Relaxed structures: ScRhGa

In ScRhGa, every Sc atom was replaced by Mn, Hf or Ta. Each began in the structure of ScRhGa, and the atoms and the lattice relaxed within its symmetry.

ScRhGa (Pnma), relaxed in PBEsol:
{"group": "Pnma", "cell": {"a": 6.568, "b": 4.3, "c": 7.055}, "sites": [["Ga", "4c", 0.212, 0.75, 0.6107], ["Rh", "4c", 0.1642, 0.25, 0.4434], ["Sc", "4c", 0.0064, 0.75, 0.1949]]}

TaRhGa (Pnma), held on the lattice of ScRhGa, relaxed in PBEsol:
{"group": "Pnma", "cell": {"a": 6.568, "b": 4.3, "c": 7.055}, "sites": [["Ga", "4c", 0.2468, 0.75, 0.5956], ["Rh", "4c", 0.1359, 0.25, 0.4312], ["Ta", "4c", 0.0071, 0.75, 0.2122]]}
